Relaxed structures: TaCoGe

In TaCoGe, a fraction x of the Co atoms was replaced by Ir. Every composition used one cell of 12 atoms with 4 of these sites, and the atoms and the lattice relaxed.

Ta4Co3IrGe4 (R3m), relaxed in PBEsol (VASP):
{"group": "R3m", "cell": {"a": 8.261, "c": 10.044}, "sites": [["Co", "9b", 0.0153, 0.5076, 0.7488], ["Ge", "3a", 0, 0, 0.4908], ["Ge", "9b", 0.0119, 0.506, 0.0009], ["Ir", "3a", 0, 0, 0.7518], ["Ta", "3a", 0, 0, 0.0019], ["Ta", "9b", 0.1707, 0.3413, 0.8355]]}

Ta2CoIrGe2 (Cmm2), relaxed in PBEsol (VASP):
{"group": "Cmm2", "cell": {"a": 8.301, "b": 8.347, "c": 5.944}, "sites": [["Co", "4e", 0, 0.2649, 0.2402], ["Ge", "2a", 0, 0, 0.0253], ["Ge", "2a", 0, 0, 0.4855], ["Ge", "4c", 0.25, 0.25, 0.4874], ["Ir", "4d", 0.2464, 0.5, 0.758], ["Ta", "2b", 0, 0.5, 0.0038], ["Ta", "2b", 0, 0.5, 0.4883], ["Ta", "4c", 0.25, 0.25, 0.0131]]}

Ta4CoIr3Ge4 (R3m), relaxed in PBEsol (VASP):
{"group": "R3m", "cell": {"a": 8.452, "c": 10.376}, "sites": [["Co", "3a", 0, 0, 0.2341], ["Ge", "3a", 0, 0, 0.4946], ["Ge", "9b", 0.0141, 0.507, 0.9992], ["Ir", "9b", 0.1714, 0.3428, 0.588], ["Ta", "3a", 0, 0, 0.0021], ["Ta", "9b", 0.1707, 0.3413, 0.8358]]}

TaIrGe (P-43m), relaxed in PBEsol (VASP):
{"group": "P-43m", "cell": {"a": 6.055}, "sites": [["Ge", "1b", 0.5, 0.5, 0.5], ["Ge", "3c", 0, 0.5, 0.5], ["Ir", "4e", 0.2396, 0.2396, 0.2396], ["Ta", "1a", 0, 0, 0], ["Ta", "3d", 0, 0, 0.5]]}
